Relaxed structures: Al2O3

The outermost plane of Al on both faces of a (0001) film of Al2O3 was replaced by Sc, Y or In. The film has 25 atoms in its cell. They relaxed, at the in-plane lattice that an earlier step gave it.

A (0001) film of Al2O3, about 11 Å thick, relaxed in PBEsol (VASP):
25
Lattice="4.7918 0 0 -2.3959 4.1498 0 0 0 23.3567" pbc="T T F"
O 3.207 0.108 7.345
O 0.886 1.318 7.345
O 3.094 2.723 7.345
Al 0 2.767 7.251
Al 0 0 8.215
Al 2.396 1.383 8.483
O -0.74 1.292 9.494
O 1.647 2.863 9.494
O -0.907 4.145 9.494
Al 0 2.767 10.37
Al 0 0 10.835
O 0.734 1.495 11.678
O -1.468 2.767 11.678
O 0.734 4.038 11.678
Al 2.396 1.383 12.522
Al 0 2.767 12.987
O 1.655 0.091 13.863
O 3.885 1.388 13.863
O 1.647 2.671 13.863
Al 0 0 14.874
Al 2.396 1.383 15.142
O 3.282 0.065 16.012
O 0.811 1.275 16.012
O 3.094 2.81 16.012
Al 0 2.767 16.105

A (0001) film of Al2O3, about 11 Å thick, with Sc for the outermost Al, relaxed in PBEsol (VASP):
25
Lattice="4.7918 0 0 -2.3959 4.1498 0 0 0 21.9125" pbc="T T F"
Sc 0 2.767 5.982
O 3.254 0.178 6.596
O 0.923 1.243 6.596
O 3.011 2.729 6.596
Al 0 0 7.543
Al 2.396 1.383 7.793
O 1.485 0.002 8.78
O 4.048 1.285 8.78
O 1.655 2.863 8.78
Al 0 2.767 9.628
Al 0 0 10.135
O 0.732 1.499 10.956
O -1.464 2.767 10.956
O 0.732 4.034 10.956
Al 2.396 1.383 11.777
Al 0 2.767 12.284
O 1.652 0.098 13.132
O 3.881 1.382 13.132
O 1.655 2.67 13.132
Al 0 0 14.12
Al 2.396 1.383 14.369
O 3.319 0.14 15.317
O 0.858 1.205 15.317
O 3.011 2.804 15.317
Sc 0 2.767 15.931

A (0001) film of Al2O3, about 11 Å thick, with Y for the outermost Al, relaxed in PBEsol (VASP):
25
Lattice="4.7918 0 0 -2.3959 4.1498 0 0 0 21.9125" pbc="T T F"
Y 0 2.767 5.756
O 3.285 0.226 6.577
O 0.949 1.192 6.577
O 2.954 2.732 6.577
Al 0 0 7.55
Al 2.396 1.383 7.788
O -0.742 1.288 8.778
O 1.651 2.863 8.778
O -0.909 4.149 8.778
Al 0 2.767 9.626
Al 0 0 10.137
O 0.732 1.498 10.956
O -1.465 2.767 10.956
O 0.732 4.035 10.956
Al 2.396 1.383 11.776
Al 0 2.767 12.287
O 1.654 0.095 13.134
O 3.883 1.384 13.134
O 1.651 2.67 13.134
Al 0 0 14.124
Al 2.396 1.383 14.363
O 3.345 0.191 15.336
O 0.889 1.157 15.336
O 2.954 2.801 15.336
Y 0 2.767 16.156

A (0001) film of Al2O3, about 11 Å thick, with In for the outermost Al, relaxed in PBEsol (VASP):
25
Lattice="4.7918 0 0 -2.3959 4.1498 0 0 0 21.9125" pbc="T T F"
In 0 2.767 6.156
O 3.318 0.29 6.564
O 0.989 1.131 6.564
O 2.881 2.728 6.564
Al 0 0 7.533
Al 2.396 1.383 7.769
O -0.737 1.296 8.773
O 1.641 2.864 8.773
O -0.905 4.14 8.773
Al 0 2.767 9.635
Al 0 0 10.127
O 0.734 1.496 10.956
O -1.467 2.767 10.956
O 0.734 4.037 10.956
Al 2.396 1.383 11.786
Al 0 2.767 12.277
O 1.659 0.087 13.139
O 3.887 1.394 13.139
O 1.641 2.669 13.139
Al 0 0 14.143
Al 2.396 1.383 14.38
O 3.384 0.252 15.348
O 0.922 1.093 15.348
O 2.881 2.805 15.348
In 0 2.767 15.757
